Relaxed structures: TiCdMg2

In TiCdMg2, every Ti atom was replaced by Zr or Hf. Each began in the structure of TiCdMg2, and the atoms and the lattice relaxed within its symmetry.

TiCdMg2 (P4/mmm), relaxed in LDA (GPAW):
{"group": "P4/mmm", "cell": {"a": 4.144, "c": 4.276}, "sites": [["Cd", "1c", 0.5, 0.5, 0], ["Mg", "2e", 0, 0.5, 0.5], ["Ti", "1a", 0, 0, 0]]}

TiCdMg2 (P4/mmm), relaxed in BEEF-vdW (VASP):
{"group": "P4/mmm", "cell": {"a": 4.3, "c": 4.37}, "sites": [["Cd", "1c", 0.5, 0.5, 0], ["Mg", "2e", 0, 0.5, 0.5], ["Ti", "1a", 0, 0, 0]]}

TiCdMg2 (P4/mmm), relaxed in HSE12+SOC (our DFT code):
{"group": "P4/mmm", "cell": {"a": 4.18, "c": 4.49}, "sites": [["Cd", "1c", 0.5, 0.5, 0], ["Mg", "2e", 0, 0.5, 0.5], ["Ti", "1a", 0, 0, 0]]}

TiCdMg2 (P4/mmm), relaxed in vdW-DF (SIESTA):
{"group": "P4/mmm", "cell": {"a": 4.333, "c": 4.392}, "sites": [["Cd", "1c", 0.5, 0.5, 0], ["Mg", "2e", 0, 0.5, 0.5], ["Ti", "1a", 0, 0, 0]]}

ZrCdMg2 (P4/mmm), relaxed in LDA (GPAW):
{"group": "P4/mmm", "cell": {"a": 4.26, "c": 4.406}, "sites": [["Cd", "1c", 0.5, 0.5, 0], ["Mg", "2e", 0, 0.5, 0.5], ["Zr", "1a", 0, 0, 0]]}

ZrCdMg2 (P4/mmm), relaxed in BEEF-vdW (VASP):
{"group": "P4/mmm", "cell": {"a": 4.411, "c": 4.487}, "sites": [["Cd", "1c", 0.5, 0.5, 0], ["Mg", "2e", 0, 0.5, 0.5], ["Zr", "1a", 0, 0, 0]]}

ZrCdMg2 (P4/mmm), relaxed in r2SCAN (our DFT code):
{"group": "P4/mmm", "cell": {"a": 4.349, "c": 4.51}, "sites": [["Cd", "1c", 0.5, 0.5, 0], ["Mg", "2e", 0, 0.5, 0.5], ["Zr", "1a", 0, 0, 0]]}

ZrCdMg2 (P4/mmm), relaxed in HSE06 (our DFT code):
{"group": "P4/mmm", "cell": {"a": 4.329, "c": 4.564}, "sites": [["Cd", "1c", 0.5, 0.5, 0], ["Mg", "2e", 0, 0.5, 0.5], ["Zr", "1a", 0, 0, 0]]}

ZrCdMg2 (P4/mmm), relaxed in HSE12+SOC (our DFT code):
{"group": "P4/mmm", "cell": {"a": 4.318, "c": 4.575}, "sites": [["Cd", "1c", 0.5, 0.5, 0], ["Mg", "2e", 0, 0.5, 0.5], ["Zr", "1a", 0, 0, 0]]}

ZrCdMg2 (P4/mmm), relaxed in vdW-DF (SIESTA):
{"group": "P4/mmm", "cell": {"a": 4.44, "c": 4.511}, "sites": [["Cd", "1c", 0.5, 0.5, 0], ["Mg", "2e", 0, 0.5, 0.5], ["Zr", "1a", 0, 0, 0]]}

HfCdMg2 (P4/mmm), unstable to distortion according to a learned potential, relaxed in LDA (GPAW):
{"group": "P4/mmm", "cell": {"a": 4.214, "c": 4.425}, "sites": [["Cd", "1c", 0.5, 0.5, 0], ["Hf", "1a", 0, 0, 0], ["Mg", "2e", 0, 0.5, 0.5]]}

HfCdMg2 (P4/mmm), unstable to distortion according to a learned potential, relaxed in BEEF-vdW (VASP):
{"group": "P4/mmm", "cell": {"a": 4.358, "c": 4.515}, "sites": [["Cd", "1c", 0.5, 0.5, 0], ["Hf", "1a", 0, 0, 0], ["Mg", "2e", 0, 0.5, 0.5]]}

HfCdMg2 (P4/mmm), unstable to distortion according to a learned potential, relaxed in r2SCAN (our DFT code):
{"group": "P4/mmm", "cell": {"a": 4.298, "c": 4.522}, "sites": [["Cd", "1c", 0.5, 0.5, 0], ["Hf", "1a", 0, 0, 0], ["Mg", "2e", 0, 0.5, 0.5]]}

HfCdMg2 (P4/mmm), unstable to distortion according to a learned potential, relaxed in HSE06 (our DFT code):
{"group": "P4/mmm", "cell": {"a": 4.297, "c": 4.57}, "sites": [["Cd", "1c", 0.5, 0.5, 0], ["Hf", "1a", 0, 0, 0], ["Mg", "2e", 0, 0.5, 0.5]]}

HfCdMg2 (P4/mmm), unstable to distortion according to a learned potential, relaxed in HSE12+SOC (our DFT code):
{"group": "P4/mmm", "cell": {"a": 4.29, "c": 4.57}, "sites": [["Cd", "1c", 0.5, 0.5, 0], ["Hf", "1a", 0, 0, 0], ["Mg", "2e", 0, 0.5, 0.5]]}

HfCdMg2 (P4/mmm), unstable to distortion according to a learned potential, relaxed in vdW-DF (SIESTA):
{"group": "P4/mmm", "cell": {"a": 4.392, "c": 4.523}, "sites": [["Cd", "1c", 0.5, 0.5, 0], ["Hf", "1a", 0, 0, 0], ["Mg", "2e", 0, 0.5, 0.5]]}

HfCdMg2 (P4/mmm), held on the lattice of TiCdMg2, relaxed in PBEsol (VASP):
{"group": "P4/mmm", "cell": {"a": 4.201, "c": 4.354}, "sites": [["Cd", "1c", 0.5, 0.5, 0], ["Hf", "1a", 0, 0, 0], ["Mg", "2e", 0, 0.5, 0.5]]}

HfCdMg2 (P4/mmm), held on the lattice of TiCdMg2, relaxed in LDA (GPAW):
{"group": "P4/mmm", "cell": {"a": 4.144, "c": 4.276}, "sites": [["Cd", "1c", 0.5, 0.5, 0], ["Hf", "1a", 0, 0, 0], ["Mg", "2e", 0, 0.5, 0.5]]}

HfCdMg2 (P4/mmm), held on the lattice of TiCdMg2, relaxed in BEEF-vdW (VASP):
{"group": "P4/mmm", "cell": {"a": 4.3, "c": 4.371}, "sites": [["Cd", "1c", 0.5, 0.5, 0], ["Hf", "1a", 0, 0, 0], ["Mg", "2e", 0, 0.5, 0.5]]}

HfCdMg2 (P4/mmm), held on the lattice of TiCdMg2, relaxed in r2SCAN (our DFT code):
{"group": "P4/mmm", "cell": {"a": 4.224, "c": 4.398}, "sites": [["Cd", "1c", 0.5, 0.5, 0], ["Hf", "1a", 0, 0, 0], ["Mg", "2e", 0, 0.5, 0.5]]}

HfCdMg2 (P4/mmm), held on the lattice of TiCdMg2, relaxed in HSE06 (our DFT code):
{"group": "P4/mmm", "cell": {"a": 4.198, "c": 4.464}, "sites": [["Cd", "1c", 0.5, 0.5, 0], ["Hf", "1a", 0, 0, 0], ["Mg", "2e", 0, 0.5, 0.5]]}

HfCdMg2 (P4/mmm), held on the lattice of TiCdMg2, relaxed in HSE12+SOC (our DFT code):
{"group": "P4/mmm", "cell": {"a": 4.179, "c": 4.488}, "sites": [["Cd", "1c", 0.5, 0.5, 0], ["Hf", "1a", 0, 0, 0], ["Mg", "2e", 0, 0.5, 0.5]]}

HfCdMg2 (P4/mmm), held on the lattice of TiCdMg2, relaxed in vdW-DF (SIESTA):
{"group": "P4/mmm", "cell": {"a": 4.333, "c": 4.393}, "sites": [["Cd", "1c", 0.5, 0.5, 0], ["Hf", "1a", 0, 0, 0], ["Mg", "2e", 0, 0.5, 0.5]]}
